Relaxed structures: In6NP3As2

In In6NP3As2, a fraction x of the P atoms was replaced by Sb. Every composition used one cell of 12 atoms with 3 of these sites, and the atoms and the lattice relaxed.

In6NSbP2As2 (Cm), relaxed in PBEsol:
{"group": "Cm", "cell": {"a": 15.658, "b": 4.115, "c": 9.941, "beta": 105.79}, "sites": [["As", "2a", 0.1582, 0.5, 0.6706], ["As", "2a", 0.3224, 0, 0.0225], ["In", "2a", 0.0538, 0, 0.6302], ["In", "2a", 0.1334, 0, 0.2315], ["In", "2a", 0.2234, 0.5, 0.9379], ["In", "2a", 0.2753, 0.5, 0.5184], ["In", "2a", 0.3628, 0, 0.2939], ["In", "2a", 0.4483, 0, 0.894], ["N", "2a", 0.2588, 0, 0.4012], ["P", "2a", 0.105, 0.5, 0.0708], ["P", "2a", 0.4226, 0.5, 0.7323], ["Sb", "2a", 0.4859, 0.5, 0.3467]]}

In6NSb2PAs2 (Cm), relaxed in r2SCAN:
{"group": "Cm", "cell": {"a": 15.947, "b": 4.242, "c": 10.116, "beta": 105.81}, "sites": [["As", "2a", 0.1617, 0.5, 0.6682], ["As", "2a", 0.316, 0, 0.0263], ["In", "2a", 0.0637, 0, 0.6168], ["In", "2a", 0.1322, 0, 0.2306], ["In", "2a", 0.2221, 0.5, 0.9369], ["In", "2a", 0.2699, 0.5, 0.508], ["In", "2a", 0.363, 0, 0.2969], ["In", "2a", 0.4496, 0, 0.9206], ["N", "2a", 0.256, 0, 0.3953], ["P", "2a", 0.1077, 0.5, 0.0771], ["Sb", "2a", 0.4262, 0.5, 0.7341], ["Sb", "2a", 0.4819, 0.5, 0.3393]]}

In6NSb2PAs2 (Cm), relaxed in PBEsol:
{"group": "Cm", "cell": {"a": 15.889, "b": 4.197, "c": 10.091, "beta": 105.65}, "sites": [["As", "2a", 0.1621, 0.5, 0.6686], ["As", "2a", 0.3176, 0, 0.0285], ["In", "2a", 0.0629, 0, 0.6188], ["In", "2a", 0.1325, 0, 0.2297], ["In", "2a", 0.2228, 0.5, 0.936], ["In", "2a", 0.2685, 0.5, 0.5048], ["In", "2a", 0.3626, 0, 0.298], ["In", "2a", 0.4506, 0, 0.9215], ["N", "2a", 0.2554, 0, 0.3953], ["P", "2a", 0.1081, 0.5, 0.0756], ["Sb", "2a", 0.4237, 0.5, 0.7328], ["Sb", "2a", 0.4832, 0.5, 0.3404]]}

In6NSb3As2 (Cm), relaxed in PBEsol:
{"group": "Cm", "cell": {"a": 16.193, "b": 4.286, "c": 10.208, "beta": 105.74}, "sites": [["As", "2a", 0.1605, 0.5, 0.659], ["As", "2a", 0.3138, 0, 0.0265], ["In", "2a", 0.063, 0, 0.6171], ["In", "2a", 0.1366, 0, 0.2551], ["In", "2a", 0.2279, 0.5, 0.9226], ["In", "2a", 0.274, 0.5, 0.5089], ["In", "2a", 0.3627, 0, 0.2981], ["In", "2a", 0.438, 0, 0.911], ["N", "2a", 0.2618, 0, 0.4047], ["Sb", "2a", 0.1065, 0.5, 0.074], ["Sb", "2a", 0.4255, 0.5, 0.7318], ["Sb", "2a", 0.4798, 0.5, 0.3412]]}
